Relaxed structures: Ga4B3As7

In Ga4B3As7, one Ga atom in 12 (site 3 of 4) was replaced by Zn, In or Pb. All runs used one cell of 42 atoms, in which the atoms and the lattice relaxed.

Ga4B3As7 (Cm), relaxed in r2SCAN+rVV10:
{"group": "Cm", "cell": {"a": 6.463, "b": 3.731, "c": 21.732, "beta": 95.69}, "sites": [["As", "2a", 0.0353, 0, 0.1055], ["As", "2a", 0.1083, 0.5, 0.825], ["As", "2a", 0.1811, 0, 0.5435], ["As", "2a", 0.254, 0.5, 0.262], ["As", "2a", 0.3167, 0, 0.9503], ["As", "2a", 0.3896, 0.5, 0.6688], ["As", "2a", 0.4625, 0, 0.3873], ["B", "2a", 0.2849, 0, 0.8549], ["B", "2a", 0.3578, 0.5, 0.5733], ["B", "2a", 0.4307, 0, 0.2918], ["Ga", "2a", 0.0709, 0.5, 0.7127], ["Ga", "2a", 0.1438, 0, 0.4312], ["Ga", "2a", 0.2166, 0.5, 0.1495], ["Ga", "2a", 0.498, 0.5, 0.9942]]}

Ga4B3As7 (started in Cm), relaxed in HSE06:
{"group": "R3m", "cell": {"a": 3.74, "c": 65.177}, "sites": [["As", "3a", 0, 0, 0.0352], ["As", "3a", 0, 0, 0.1813], ["As", "3a", 0, 0, 0.3166], ["As", "3a", 0, 0, 0.4624], ["As", "3a", 0, 0, 0.6084], ["As", "3a", 0, 0, 0.7542], ["As", "3a", 0, 0, 0.8895], ["B", "3a", 0, 0, 0.2849], ["B", "3a", 0, 0, 0.4307], ["B", "3a", 0, 0, 0.8578], ["Ga", "3a", 0, 0, 0.1438], ["Ga", "3a", 0, 0, 0.5709], ["Ga", "3a", 0, 0, 0.7166], ["Ga", "3a", 0, 0, 0.998]]}

Zn substituting for Ga (site 3 of 4) in Ga4B3As7 (Cm), 1 in 12, spin-polarized, relaxed in r2SCAN:
42
Lattice="5.5915 -3.2299 -0.0002 -0.0015 6.4572 -0.0004 1.8617 1.0747 21.7717" pbc="T T T"
Ga 3.726 -0.001 0.121
Ga 1.861 3.227 0.124
Ga 5.589 3.226 0.121
As 1.863 1.075 1.092
As 5.589 1.075 1.091
As 3.726 4.304 1.088
B 1.863 1.075 3.158
B 5.59 1.075 3.157
B 3.726 4.304 3.154
As 5.589 -1.079 3.81
As 3.726 2.153 3.81
As 1.864 5.379 3.81
Ga 5.586 -1.08 6.248
Ga 3.726 2.157 6.248
Ga 1.867 5.377 6.248
As 3.727 0.006 7.212
As 1.857 3.225 7.212
As 5.596 3.224 7.211
B 3.727 -0.017 9.282
B 1.876 3.236 9.282
B 5.576 3.235 9.282
As 1.863 1.076 9.941
As 5.59 1.075 9.941
As 3.727 4.304 9.932
Zn 3.726 4.304 12.312
Ga 1.863 1.074 12.397
Ga 5.589 1.074 12.397
As 5.562 -1.094 13.36
As 3.73 2.192 13.36
As 1.898 5.363 13.36
B 5.594 -1.076 15.414
B 3.724 2.141 15.414
B 1.852 5.383 15.413
As 3.725 -0.004 16.073
As 1.861 3.227 16.073
As 5.586 3.226 16.073
Ga 3.725 -0.004 18.511
Ga 1.862 3.228 18.51
Ga 5.587 3.227 18.511
As 1.862 1.075 19.483
As 5.589 1.074 19.483
As 3.725 4.303 19.487

Zn substituting for Ga (site 3 of 4) in Ga4B3As7 (Cm), 1 in 12, spin-polarized, relaxed in PBEsol:
42
Lattice="5.5624 -3.2123 0.0001 -0.0004 6.4238 -0.0002 1.8538 1.0702 21.7595" pbc="T T T"
Ga 3.707 0 0.121
Ga 1.852 3.211 0.124
Ga 5.562 3.211 0.121
As 1.853 1.069 1.108
As 5.561 1.07 1.108
As 3.707 4.282 1.105
B 1.853 1.07 3.168
B 5.561 1.07 3.168
B 3.708 4.282 3.164
As 5.56 -1.072 3.806
As 3.708 2.143 3.806
As 1.855 5.352 3.806
Ga 5.558 -1.074 6.241
Ga 3.708 2.146 6.241
Ga 1.858 5.35 6.241
As 3.708 0.006 7.22
As 1.848 3.209 7.22
As 5.568 3.208 7.22
B 3.708 -0.014 9.284
B 1.865 3.218 9.284
B 5.55 3.218 9.284
As 1.854 1.07 9.928
As 5.562 1.07 9.928
As 3.708 4.282 9.919
Zn 3.709 4.283 12.288
Ga 1.855 1.07 12.382
Ga 5.562 1.071 12.381
As 5.525 -1.092 13.357
As 3.71 2.189 13.357
As 1.896 5.331 13.357
B 5.567 -1.069 15.407
B 3.707 2.133 15.406
B 1.847 5.356 15.406
As 3.708 -0.002 16.05
As 1.854 3.211 16.05
As 5.561 3.211 16.05
Ga 3.709 -0.002 18.486
Ga 1.855 3.212 18.486
Ga 5.561 3.212 18.486
As 1.855 1.071 19.475
As 5.563 1.071 19.475
As 3.708 4.282 19.479

Zn substituting for Ga (site 3 of 4) in Ga4B3As7 (Cm), 1 in 12, spin-polarized, relaxed in r2SCAN+rVV10:
42
Lattice="5.571 -3.2191 -0.0005 -0.0023 6.4342 -0.0006 1.8532 1.0702 21.7207" pbc="T T T"
Ga 3.712 -0.002 0.118
Ga 1.853 3.215 0.121
Ga 5.568 3.214 0.118
As 1.855 1.071 1.09
As 5.568 1.07 1.09
As 3.711 4.288 1.087
B 3.711 4.288 3.149
B 1.855 1.071 3.153
B 5.568 1.07 3.153
As 5.568 -1.075 3.801
As 3.712 2.145 3.801
As 1.856 5.36 3.801
Ga 5.565 -1.077 6.231
Ga 3.712 2.149 6.231
Ga 1.859 5.358 6.231
As 3.714 0.006 7.196
As 1.85 3.213 7.196
As 5.575 3.212 7.195
B 3.713 -0.017 9.263
B 1.868 3.224 9.263
B 5.555 3.223 9.262
As 1.856 1.072 9.918
As 5.57 1.071 9.917
As 3.713 4.289 9.908
Zn 3.711 4.288 12.279
Ga 1.854 1.07 12.365
Ga 5.567 1.07 12.365
As 5.542 -1.091 13.329
As 3.717 2.185 13.329
As 1.893 5.344 13.329
B 5.571 -1.074 15.381
B 3.707 2.132 15.38
B 1.842 5.363 15.38
As 3.708 -0.005 16.035
As 1.852 3.214 16.034
As 5.563 3.213 16.035
Ga 3.71 -0.005 18.465
Ga 1.853 3.215 18.464
Ga 5.563 3.214 18.464
As 1.854 1.07 19.438
As 5.567 1.069 19.438
As 3.708 4.286 19.442

In substituting for Ga (site 3 of 4) in Ga4B3As7 (Cm), 1 in 12, relaxed in r2SCAN:
42
Lattice="5.6381 -3.2551 0.0006 0.0001 6.5103 0.0006 1.8828 1.087 21.8017" pbc="T T T"
Ga 3.758 0.001 0.137
Ga 1.878 3.254 0.148
Ga 5.639 3.254 0.137
As 1.878 1.083 1.084
As 5.636 1.085 1.085
As 3.76 4.341 1.076
B 3.759 4.341 3.139
B 1.88 1.084 3.15
B 5.638 1.086 3.151
As 5.633 -1.088 3.798
As 3.76 2.175 3.8
As 1.885 5.424 3.8
Ga 5.631 -1.089 6.236
Ga 3.759 2.181 6.237
Ga 1.889 5.42 6.237
As 3.76 0.016 7.179
As 1.867 3.248 7.185
As 5.653 3.248 7.179
B 3.759 0.005 9.243
B 5.643 3.253 9.244
B 1.878 3.254 9.251
As 3.762 4.342 9.815
As 1.879 1.083 9.931
As 5.637 1.086 9.932
Ga 1.882 1.087 12.407
Ga 5.641 1.087 12.407
In 3.761 4.342 12.367
As 5.729 -1.033 13.427
As 3.76 2.073 13.428
As 1.796 5.475 13.428
B 5.661 -1.072 15.488
B 3.764 2.145 15.489
B 1.86 5.442 15.489
As 3.761 -0.005 16.14
As 1.887 3.259 16.128
As 5.635 3.26 16.141
Ga 3.762 -0.005 18.578
Ga 1.889 3.261 18.573
Ga 5.636 3.261 18.579
As 1.883 1.088 19.516
As 5.642 1.087 19.516
As 3.761 4.342 19.534

In substituting for Ga (site 3 of 4) in Ga4B3As7 (Cm), 1 in 12, relaxed in PBEsol:
42
Lattice="5.6116 -3.2397 0.0003 0.0002 6.4797 0.0001 1.872 1.0805 21.7719" pbc="T T T"
Ga 3.74 0.001 0.134
Ga 1.869 3.239 0.149
Ga 5.612 3.239 0.134
As 1.87 1.077 1.097
As 5.608 1.081 1.097
As 3.743 4.321 1.091
B 3.743 4.321 3.15
B 1.87 1.078 3.157
B 5.61 1.081 3.157
As 5.609 -1.081 3.787
As 3.741 2.164 3.787
As 1.874 5.398 3.787
Ga 5.602 -1.085 6.222
Ga 3.741 2.172 6.222
Ga 1.881 5.394 6.222
As 3.741 0.016 7.18
As 1.857 3.232 7.18
As 5.625 3.232 7.18
B 3.741 0.006 9.24
B 1.866 3.237 9.24
B 5.617 3.237 9.24
As 3.742 4.32 9.791
As 1.871 1.08 9.911
As 5.612 1.08 9.911
In 3.743 4.321 12.341
Ga 1.872 1.08 12.38
Ga 5.613 1.081 12.38
As 5.7 -1.029 13.414
As 3.742 2.061 13.414
As 1.785 5.45 13.414
B 5.633 -1.068 15.469
B 3.743 2.138 15.469
B 1.852 5.412 15.469
As 3.742 -0.007 16.101
As 1.878 3.244 16.101
As 5.606 3.244 16.101
Ga 3.743 -0.007 18.541
Ga 1.879 3.245 18.541
Ga 5.607 3.245 18.541
As 1.873 1.081 19.492
As 5.614 1.082 19.492
As 3.743 4.321 19.513

Pb substituting for Ga (site 3 of 4) in Ga4B3As7 (Cm), 1 in 12, relaxed in r2SCAN:
42
Lattice="5.659 -3.263 0.0006 0.0036 6.5323 0.0001 1.8901 1.0901 21.8828" pbc="T T T"
Ga 3.777 0.006 0.152
Ga 1.89 3.268 0.172
Ga 5.667 3.271 0.152
As 1.89 1.088 1.093
As 5.661 1.095 1.093
As 3.782 4.36 1.084
B 1.89 1.089 3.163
B 5.662 1.094 3.163
B 3.78 4.359 3.152
As 5.657 -1.087 3.79
As 3.776 2.186 3.791
As 1.896 5.442 3.791
Ga 5.651 -1.091 6.228
Ga 3.778 2.198 6.228
Ga 1.907 5.438 6.228
As 3.776 0.024 7.177
As 1.873 3.258 7.179
As 5.683 3.261 7.178
B 3.78 0.024 9.241
B 1.87 3.257 9.244
B 5.684 3.264 9.241
As 3.78 4.36 9.701
As 1.889 1.09 9.936
As 5.662 1.093 9.936
Ga 1.89 1.091 12.426
Ga 5.665 1.092 12.426
Pb 3.777 4.355 12.379
As 5.8 -1.006 13.532
As 3.777 2.015 13.533
As 1.751 5.526 13.532
B 5.677 -1.077 15.6
B 3.775 2.154 15.6
B 1.869 5.455 15.599
As 3.772 -0.012 16.23
As 1.895 3.269 16.227
As 5.651 3.272 16.23
Ga 3.774 -0.01 18.683
Ga 1.897 3.27 18.681
Ga 5.653 3.274 18.683
As 1.887 1.087 19.606
As 5.66 1.09 19.607
As 3.773 4.354 19.633

Pb substituting for Ga (site 3 of 4) in Ga4B3As7 (Cm), 1 in 12, relaxed in PBEsol:
42
Lattice="5.6297 -3.2464 0.0014 0.0034 6.4987 0.0011 1.8855 1.0879 21.855" pbc="T T T"
Ga 3.76 0.007 0.15
Ga 1.881 3.252 0.172
Ga 5.64 3.255 0.151
As 1.882 1.082 1.107
As 5.633 1.091 1.108
As 3.764 4.339 1.098
B 1.881 1.084 3.17
B 5.634 1.089 3.172
B 3.76 4.337 3.16
As 5.629 -1.081 3.782
As 3.756 2.175 3.784
As 1.886 5.414 3.784
Ga 5.625 -1.083 6.218
Ga 3.761 2.187 6.219
Ga 1.899 5.412 6.219
As 3.76 0.024 7.184
As 1.867 3.244 7.186
As 5.655 3.246 7.185
B 3.761 0.027 9.241
B 1.858 3.239 9.245
B 5.658 3.246 9.242
As 3.761 4.337 9.693
As 1.88 1.084 9.912
As 5.633 1.088 9.913
Ga 1.884 1.088 12.391
Ga 5.639 1.088 12.393
Pb 3.762 4.336 12.364
As 5.779 -0.996 13.521
As 3.761 2.003 13.52
As 1.741 5.503 13.52
B 5.647 -1.072 15.582
B 3.758 2.149 15.579
B 1.865 5.427 15.579
As 3.755 -0.009 16.195
As 1.888 3.255 16.191
As 5.625 3.258 16.196
Ga 3.758 -0.009 18.645
Ga 1.89 3.256 18.643
Ga 5.626 3.26 18.646
As 1.88 1.084 19.582
As 5.633 1.087 19.583
As 3.756 4.333 19.611

Pb substituting for Ga (site 3 of 4) in Ga4B3As7 (Cm), 1 in 12, relaxed in r2SCAN+rVV10:
42
Lattice="5.6377 -3.2506 0.0012 0.0037 6.5078 0.001 1.8869 1.0891 21.8222" pbc="T T T"
Ga 3.764 0.007 0.149
Ga 1.883 3.256 0.17
Ga 5.647 3.259 0.15
As 1.884 1.084 1.091
As 5.64 1.092 1.092
As 3.768 4.344 1.082
B 3.766 4.343 3.147
B 1.883 1.085 3.158
B 5.641 1.09 3.159
As 5.636 -1.083 3.78
As 3.761 2.178 3.782
As 1.889 5.421 3.782
Ga 5.631 -1.086 6.209
Ga 3.765 2.191 6.21
Ga 1.902 5.418 6.21
As 3.764 0.026 7.16
As 1.867 3.247 7.161
As 5.664 3.249 7.161
B 3.766 0.025 9.22
B 1.861 3.243 9.224
B 5.664 3.251 9.221
As 3.766 4.343 9.678
As 1.881 1.086 9.909
As 5.64 1.089 9.91
Pb 3.768 4.343 12.344
Ga 1.886 1.09 12.386
Ga 5.647 1.09 12.387
As 5.784 -0.998 13.495
As 3.767 2.011 13.494
As 1.748 5.508 13.494
B 5.656 -1.072 15.56
B 3.763 2.15 15.558
B 1.866 5.436 15.558
As 3.76 -0.01 16.184
As 1.89 3.259 16.181
As 5.632 3.263 16.185
Ga 3.764 -0.008 18.628
Ga 1.893 3.261 18.626
Ga 5.636 3.265 18.629
As 1.883 1.086 19.552
As 5.642 1.089 19.553
As 3.762 4.34 19.58

Pb substituting for Ga (site 3 of 4) in Ga4B3As7 (Cm), 1 in 12, relaxed in HSE06:
42
Lattice="5.6521 -3.2633 -0.0008 -0.0001 6.5265 -0.0008 1.8793 1.0851 21.9013" pbc="T T T"
Ga 3.768 0.001 0.148
Ga 5.653 3.263 0.147
Ga 1.883 3.262 0.166
As 1.885 1.085 1.101
As 5.65 1.09 1.1
As 3.771 4.353 1.093
B 1.884 1.086 3.167
B 5.651 1.089 3.167
B 3.77 4.352 3.158
As 5.649 -1.09 3.793
As 3.768 2.18 3.794
As 1.888 5.436 3.794
Ga 5.641 -1.094 6.24
Ga 3.767 2.189 6.24
Ga 1.895 5.431 6.241
As 3.768 0.018 7.199
As 1.868 3.254 7.2
As 5.668 3.254 7.198
B 3.769 0.024 9.261
B 1.862 3.251 9.263
B 5.673 3.252 9.261
As 3.769 4.352 9.729
As 1.884 1.087 9.937
As 5.651 1.088 9.936
Ga 1.88 1.086 12.428
Ga 5.648 1.086 12.427
Pb 3.762 4.348 12.398
As 5.782 -1.012 13.539
As 3.765 2.016 13.541
As 1.744 5.516 13.541
B 5.663 -1.082 15.607
B 3.763 2.154 15.608
B 1.863 5.446 15.608
As 3.763 -0.013 16.222
As 1.887 3.265 16.22
As 5.638 3.266 16.221
Ga 3.763 -0.013 18.681
Ga 1.886 3.265 18.68
Ga 5.638 3.266 18.68
As 1.879 1.085 19.619
As 5.647 1.085 19.618
As 3.762 4.348 19.643
